Tetragonal BaPdBr4 from first principles

This crystal was built from BaPdF4 (I4/mcm) by replacing F by Br.

Method
Our DFT code relaxed the cell in r2SCAN, with our DFT code's soft PAW datasets, plane waves to 500 eV, Gaussian smearing of 0.02 eV. A copy was also relaxed with the hybrid HSE06 (our DFT code) and PBEsol (our DFT code).

Computing times, on virtual CPUs of a shared AMD EPYC server
Method | k-points | One run
r2SCAN (our DFT code) | 5×5×5 | 1.7 min on 1 CPU
PBEsol (our DFT code) | 5×5×5 | 62 s on 1 CPU
r2SCAN-L (VASP) | 5×5×5 | not given
r2SCAN+SOC (our DFT code) | 5×5×5 | 4 min on 12 CPUs
DD-RSH-CAM (our DFT code) | 3×3×3 | 90 s on 2 CPUs
HSE06 (our DFT code) | 2×2×2 | 51 s on 1 CPU
One run is the wall time to compute the 12-atom cell from scratch, at fixed geometry with those k-points, plus any analysis of its bands, orbitals and charges, which differs between methods. One run of DD-RSH-CAM (our DFT code) leaves out the run for its permittivity. Semilocal runs correct the energies, forces and stresses of HSE06 (our DFT code) for a coarse k-mesh, and a single run's time leaves them out.

The formation energy's elemental references include the Br2 molecule. The HSE06 k-mesh is coarse, which can put its gap about 0.05 eV off.

Structure
{"space_group": "I4/mcm (No. 140)", "abc_angstrom": [7.652, 7.652, 13.525], "angles": [90, 90, 90], "sites": [["Br", "16l", 0.336, 0.164, 0.1263], ["Pd", "4d", 0, 0.5, 0], ["Ba", "4a", 0, 0, 0.25]]}

Ba has 8 Br at 3.31 Å; Pd has 4 Br at 2.46 Å.

Properties
Property | Method and value
Band gap (eV) | r2SCAN gives 1.06, HSE06 gives 2.30, PBEsol gives 0.75
Formation energy (eV/atom) | r2SCAN gives −1.553, HSE06 gives −1.501, PBEsol gives −1.369
Volume per atom (Å³) | r2SCAN gives 33.00, HSE06 gives 33.25, PBEsol gives 31.51
Bulk modulus (GPa) | HSE06 gives 27, PBEsol gives 30
Harmonic-mean electron mass (m_e) | r2SCAN gives 0.620, HSE06 gives 0.566, PBEsol gives 0.549
Harmonic-mean hole mass (m_e) | r2SCAN gives 2.38, HSE06 gives 2.36, PBEsol gives 2.02

In r2SCAN the gap is indirect; the valence edge is mainly Pd d and Br p; the conduction edge is mainly Pd d and Br p. The hybrid DD-RSH-CAM in our DFT code disagrees on the band gap, giving 3.49 eV.

Stability
At 0 K, r2SCAN finds no imaginary vibration at the zone centre.